Relaxed structures: RuMo4Ni

Hydrostatic pressure was applied to RuMo4Ni. The atoms and the lattice relaxed at each pressure.

RuMo4Ni (P3m1), unstable to distortion according to a learned potential, relaxed in r2SCAN (VASP):
{"group": "P3m1", "cell": {"a": 2.724, "c": 13.71}, "sites": [["Mo", "1a", 0, 0, 0.8455], ["Mo", "1b", "1/3", "2/3", 0.4833], ["Mo", "1c", "2/3", "1/3", 0.1711], ["Mo", "1c", "2/3", "1/3", 0.6644], ["Ni", "1a", 0, 0, 0.3289], ["Ru", "1b", "1/3", "2/3", 0.0067]]}

RuMo4Ni (P3m1), unstable to distortion according to a learned potential, relaxed in SOGGA (VASP):
{"group": "P3m1", "cell": {"a": 2.701, "c": 13.569}, "sites": [["Mo", "1a", 0, 0, 0.845], ["Mo", "1b", "1/3", "2/3", 0.4838], ["Mo", "1c", "2/3", "1/3", 0.1711], ["Mo", "1c", "2/3", "1/3", 0.6642], ["Ni", "1a", 0, 0, 0.3292], ["Ru", "1b", "1/3", "2/3", 0.0067]]}

RuMo4Ni (P3m1), at 2.5 GPa, relaxed in r2SCAN (VASP):
{"group": "P3m1", "cell": {"a": 2.715, "c": 13.663}, "sites": [["Mo", "1a", 0, 0, 0.8453], ["Mo", "1b", "1/3", "2/3", 0.4833], ["Mo", "1c", "2/3", "1/3", 0.1714], ["Mo", "1c", "2/3", "1/3", 0.6642], ["Ni", "1a", 0, 0, 0.329], ["Ru", "1b", "1/3", "2/3", 0.0068]]}

RuMo4Ni (P3m1), at 2.5 GPa, relaxed in PBEsol (VASP):
{"group": "P3m1", "cell": {"a": 2.699, "c": 13.564}, "sites": [["Mo", "1a", 0, 0, 0.8449], ["Mo", "1b", "1/3", "2/3", 0.4837], ["Mo", "1c", "2/3", "1/3", 0.1713], ["Mo", "1c", "2/3", "1/3", 0.6641], ["Ni", "1a", 0, 0, 0.3292], ["Ru", "1b", "1/3", "2/3", 0.0068]]}

RuMo4Ni (P3m1), at 2.5 GPa, relaxed in SOGGA (VASP):
{"group": "P3m1", "cell": {"a": 2.693, "c": 13.526}, "sites": [["Mo", "1a", 0, 0, 0.8448], ["Mo", "1b", "1/3", "2/3", 0.4838], ["Mo", "1c", "2/3", "1/3", 0.1713], ["Mo", "1c", "2/3", "1/3", 0.6641], ["Ni", "1a", 0, 0, 0.3292], ["Ru", "1b", "1/3", "2/3", 0.0067]]}

RuMo4Ni (P3m1), at 5 GPa, relaxed in r2SCAN (VASP):
{"group": "P3m1", "cell": {"a": 2.707, "c": 13.619}, "sites": [["Mo", "1a", 0, 0, 0.8452], ["Mo", "1b", "1/3", "2/3", 0.4833], ["Mo", "1c", "2/3", "1/3", 0.1716], ["Mo", "1c", "2/3", "1/3", 0.6641], ["Ni", "1a", 0, 0, 0.329], ["Ru", "1b", "1/3", "2/3", 0.0069]]}

RuMo4Ni (P3m1), at 5 GPa, relaxed in PBEsol (VASP):
{"group": "P3m1", "cell": {"a": 2.691, "c": 13.522}, "sites": [["Mo", "1a", 0, 0, 0.8448], ["Mo", "1b", "1/3", "2/3", 0.4837], ["Mo", "1c", "2/3", "1/3", 0.1715], ["Mo", "1c", "2/3", "1/3", 0.664], ["Ni", "1a", 0, 0, 0.3292], ["Ru", "1b", "1/3", "2/3", 0.0068]]}

RuMo4Ni (P3m1), at 5 GPa, relaxed in SOGGA (VASP):
{"group": "P3m1", "cell": {"a": 2.685, "c": 13.485}, "sites": [["Mo", "1a", 0, 0, 0.8447], ["Mo", "1b", "1/3", "2/3", 0.4838], ["Mo", "1c", "2/3", "1/3", 0.1715], ["Mo", "1c", "2/3", "1/3", 0.6641], ["Ni", "1a", 0, 0, 0.3293], ["Ru", "1b", "1/3", "2/3", 0.0068]]}

RuMo4Ni (P3m1), at 7.5 GPa, relaxed in r2SCAN (VASP):
{"group": "P3m1", "cell": {"a": 2.7, "c": 13.576}, "sites": [["Mo", "1a", 0, 0, 0.845], ["Mo", "1b", "1/3", "2/3", 0.4832], ["Mo", "1c", "2/3", "1/3", 0.1718], ["Mo", "1c", "2/3", "1/3", 0.664], ["Ni", "1a", 0, 0, 0.3291], ["Ru", "1b", "1/3", "2/3", 0.0069]]}

RuMo4Ni (P3m1), at 7.5 GPa, relaxed in PBEsol (VASP):
{"group": "P3m1", "cell": {"a": 2.684, "c": 13.481}, "sites": [["Mo", "1a", 0, 0, 0.8446], ["Mo", "1b", "1/3", "2/3", 0.4836], ["Mo", "1c", "2/3", "1/3", 0.1717], ["Mo", "1c", "2/3", "1/3", 0.6639], ["Ni", "1a", 0, 0, 0.3293], ["Ru", "1b", "1/3", "2/3", 0.0069]]}

RuMo4Ni (P3m1), at 7.5 GPa, relaxed in SOGGA (VASP):
{"group": "P3m1", "cell": {"a": 2.678, "c": 13.445}, "sites": [["Mo", "1a", 0, 0, 0.8445], ["Mo", "1b", "1/3", "2/3", 0.4837], ["Mo", "1c", "2/3", "1/3", 0.1717], ["Mo", "1c", "2/3", "1/3", 0.664], ["Ni", "1a", 0, 0, 0.3293], ["Ru", "1b", "1/3", "2/3", 0.0068]]}

RuMo4Ni (P3m1), at 10 GPa, relaxed in r2SCAN (VASP):
{"group": "P3m1", "cell": {"a": 2.692, "c": 13.536}, "sites": [["Mo", "1a", 0, 0, 0.8448], ["Mo", "1b", "1/3", "2/3", 0.4832], ["Mo", "1c", "2/3", "1/3", 0.1719], ["Mo", "1c", "2/3", "1/3", 0.6639], ["Ni", "1a", 0, 0, 0.3291], ["Ru", "1b", "1/3", "2/3", 0.007]]}

RuMo4Ni (P3m1), at 10 GPa, relaxed in PBEsol (VASP):
{"group": "P3m1", "cell": {"a": 2.677, "c": 13.441}, "sites": [["Mo", "1a", 0, 0, 0.8444], ["Mo", "1b", "1/3", "2/3", 0.4836], ["Mo", "1c", "2/3", "1/3", 0.1719], ["Mo", "1c", "2/3", "1/3", 0.6638], ["Ni", "1a", 0, 0, 0.3293], ["Ru", "1b", "1/3", "2/3", 0.0069]]}

RuMo4Ni (P3m1), at 10 GPa, relaxed in SOGGA (VASP):
{"group": "P3m1", "cell": {"a": 2.671, "c": 13.407}, "sites": [["Mo", "1a", 0, 0, 0.8444], ["Mo", "1b", "1/3", "2/3", 0.4837], ["Mo", "1c", "2/3", "1/3", 0.1718], ["Mo", "1c", "2/3", "1/3", 0.6639], ["Ni", "1a", 0, 0, 0.3293], ["Ru", "1b", "1/3", "2/3", 0.0069]]}
